Computed properties of HfTaF6 (Fm-3m)

HfTaF6 was built from HfVF6 (Fm-3m) by replacing V by Ta.

How was it computed?
We optimised the atoms and lattice with plane-wave r2SCAN in our DFT code, keeping the symmetry. We then ran PBEsol+SOC (VASP) on the result. For comparison we relaxed it with the hybrid HSE06 (our DFT code) and PBEsol (our DFT code).

Computing times, on virtual CPUs of a shared AMD EPYC server
Method | k-points | One run
r2SCAN (our DFT code) | 9×9×9 | 28 s on 1 CPU
r2SCAN (VASP) | 9×9×9 | not given
PBEsol (our DFT code) | 9×9×9 | 26 s on 1 CPU
PBEsol+SOC (VASP) | 9×9×9 | not given
SCAN+rVV10 (VASP) | 9×9×9 | not given
SCAN (VASP) | 9×9×9 | not given
HSE06 (our DFT code) | 9×9×9 | 38 s on 12 CPUs
RPA@r2SCAN (VASP) | n/a | not given
One run is the wall time to compute the 8-atom cell from scratch, at fixed geometry with those k-points, plus any analysis of its bands, orbitals and charges, which differs between methods. The RPA's time for a cell covers about twenty starts of its program, on the primitive cell and several k-meshes, which count as one run.

A machine-learned potential finds that this structure, once disturbed, distorts and gains at least 16 meV per atom. HSE06 tends to make a metal's bands too wide and its moments too large, so a GGA is often nearer to measurement. The density of states is a broadened average over interpolated bands, and can be 20% or more from the value at the Fermi level itself. A review of the runs doubts the band gap, density of states, highest phonon at Γ, formation energy and volume per atom from PBEsol (our DFT code), PBEsol+SOC (VASP), r2SCAN (our DFT code), SCAN+rVV10 (VASP), SCAN (VASP), HSE06 (our DFT code) and RPA@r2SCAN (VASP), as a missing or small moment may come from starting with too little spin, or none.

Where are the atoms?
{"space_group": "Fm-3m (No. 225)", "abc_angstrom": [8.26, 8.26, 8.26], "angles": [90, 90, 90], "sites": [["F", "24e", 0, 0, 0.2479], ["Ta", "4b", 0, 0, 0.5], ["Hf", "4a", 0, 0, 0]]}

What is known of its stability?
At 0 K, r2SCAN finds no imaginary vibration at the zone centre, though PBEsol finds almost no stiffness against one strain. The RPA's numerical error is about 5 meV per atom in a crystal with a clear gap and 15 in one without (40 in a magnetic metal), or at times three times that, so it doesn't resolve smaller differences. In RPA@r2SCAN (VASP), at the r2SCAN geometry, this crystal's formation energy from the elements is −2.841 eV/atom.

What does the calculation predict?
Property | Method and value
Formation energy (eV/atom) | r2SCAN gives −2.998, HSE06 gives −2.822, PBEsol gives −2.772
Volume per atom (Å³) | r2SCAN gives 17.61, HSE06 gives 17.70, PBEsol gives 17.42
Density of states at E_F (states/eV per atom) | r2SCAN gives 1.09, HSE06 gives 0.94, PBEsol gives 0.98, PBEsol+SOC gives 0.85
Highest phonon at Γ (cm⁻¹) | r2SCAN gives 518, HSE06 gives 858, PBEsol gives 542

It has no band gap in r2SCAN, and the states at the Fermi level are mainly Ta d. It has none in HSE06 either. The hybrid HSE06 in the program VASP has no result, as it failed a test of convergence.